TaMo3C2N2 (P-6m2)

This crystal was built from WMo3C2N2 (P-6m2; itself made from MoN by substitution) by replacing W by Ta.

PBEsol: plane-wave DFT, gave the structure
PET-OMAD-S: machine-learned potential, relaxed for itself

Computing times, on virtual CPUs of a shared Intel Xeon (Granite Rapids) server
Method | k-points | One run
PBEsol | 16×16×4 | 58 s on 1 CPU
r2SCAN | 16×16×4 | 65 s on 1 CPU
PET-OMAD-S | n/a | under 1 s on 1 CPU
One run is the wall time to compute the 8-atom cell from scratch, at fixed geometry with those k-points, plus any analysis of its bands, orbitals and charges, which differs between methods.

The formation energy's elemental references include diamond-cubic C. The resistivity is only the part that phonons cause in a perfect, ordered crystal, by the Boltzmann equation with harmonic phonons and no thermal expansion. In tests, half of 39 compounds measured 1.2 to 2 times PBEsol's, in part from their defects. A third measured more, carbides often several times as much, and a few somewhat less. Spin-orbit coupling is left out, and can matter with Ta: in tests with Ta, W, Re, Ir and Pt, leaving it out put the resistivity 4 to 36% low. The mean over directions is the inverse of the mean conductivity, and is near a polycrystal's value.

data_TaMo3C2N2
_symmetry_space_group_name_H-M 'P-6m2'
_symmetry_Int_Tables_number 187
_cell_length_a 2.887
_cell_length_b 2.887
_cell_length_c 11.336
_cell_angle_alpha 90
_cell_angle_beta 90
_cell_angle_gamma 120
loop_
_atom_site_label
_atom_site_fract_x
_atom_site_fract_y
_atom_site_fract_z
C1 0.6667 0.3333 0.3771
N1 0.3333 0.6667 0.1238
Mo1 0 0 0.5
Mo2 0 0 0.2526
Ta1 0 0 0

Property | Method and value
Formation energy (eV/atom) | PBEsol gives −0.557, PET-OMAD-S gives −0.553
Volume per atom (Å³) | PBEsol gives 10.23, PET-OMAD-S gives 10.23
Resistivity from phonons at 300 K (mean over directions), in μΩ cm | PBEsol gives 37.9
Bulk modulus (GPa) | PBEsol gives 367, PET-OMAD-S gives 331

It has no band gap in PBEsol, and the states at the Fermi level are mainly Mo d.

At 0 K, PBEsol finds no imaginary vibration in a supercell of 144 atoms.